Relaxed structures: HfSTe

In HfSTe, every Hf atom was replaced by Ti, Sn or W. Each began in the structure of HfSTe, and the atoms and the lattice relaxed within its symmetry.

HfSTe (Aem2), unstable to distortion according to a learned potential, relaxed in r2SCAN+rVV10 (VASP):
{"group": "Aem2", "cell": {"a": 13.027, "b": 3.805, "c": 6.562}, "sites": [["Hf", "4c", 0.219, 0.25, 0.4999], ["S", "4c", 0.1207, 0.25, 0.8331], ["Te", "4c", 0.3627, 0.25, 0.1656]]}

TiSTe (Aem2), relaxed in rev-vdW-DF2 (VASP):
{"group": "Aem2", "cell": {"a": 12.912, "b": 3.574, "c": 6.164}, "sites": [["S", "4c", 0.1179, 0.25, 0.833], ["Te", "4c", 0.3601, 0.25, 0.1656], ["Ti", "4c", 0.213, 0.25, 0.5]]}

SnSTe (Aem2), relaxed in r2SCAN+rVV10 (VASP):
{"group": "Aem2", "cell": {"a": 12.847, "b": 3.922, "c": 6.648}, "sites": [["S", "4c", 0.1143, 0.25, 0.8363], ["Sn", "4c", 0.2236, 0.25, 0.5006], ["Te", "4c", 0.3675, 0.25, 0.1617]]}

SnSTe (Aem2), relaxed in rev-vdW-DF2 (VASP):
{"group": "Aem2", "cell": {"a": 12.475, "b": 3.974, "c": 6.59}, "sites": [["S", "4c", 0.109, 0.25, 0.8408], ["Sn", "4c", 0.2232, 0.25, 0.502], ["Te", "4c", 0.3783, 0.25, 0.1558]]}

WSTe (Aem2), unstable to distortion according to a learned potential, relaxed in r2SCAN+rVV10 (VASP):
{"group": "Aem2", "cell": {"a": 13.622, "b": 3.339, "c": 5.767}, "sites": [["S", "4c", 0.1106, 0.25, 0.8331], ["Te", "4c", 0.3619, 0.25, 0.166], ["W", "4c", 0.2166, 0.25, 0.4995]]}

WSTe (Aem2), unstable to distortion according to a learned potential, relaxed in rev-vdW-DF2 (VASP):
{"group": "Aem2", "cell": {"a": 13.576, "b": 3.324, "c": 5.739}, "sites": [["S", "4c", 0.1086, 0.25, 0.8331], ["Te", "4c", 0.365, 0.25, 0.1659], ["W", "4c", 0.217, 0.25, 0.4996]]}

WSTe (Aem2), held on the lattice of HfSTe, relaxed in r2SCAN+rVV10 (VASP):
{"group": "Aem2", "cell": {"a": 13.026, "b": 3.805, "c": 6.562}, "sites": [["S", "4c", 0.1222, 0.25, 0.8332], ["Te", "4c", 0.3446, 0.25, 0.1658], ["W", "4c", 0.2077, 0.25, 0.4995]]}

WSTe (Aem2), held on the lattice of HfSTe, relaxed in rev-vdW-DF2 (VASP):
{"group": "Aem2", "cell": {"a": 12.971, "b": 3.781, "c": 6.517}, "sites": [["S", "4c", 0.1204, 0.25, 0.8333], ["Te", "4c", 0.3487, 0.25, 0.1658], ["W", "4c", 0.2095, 0.25, 0.4995]]}
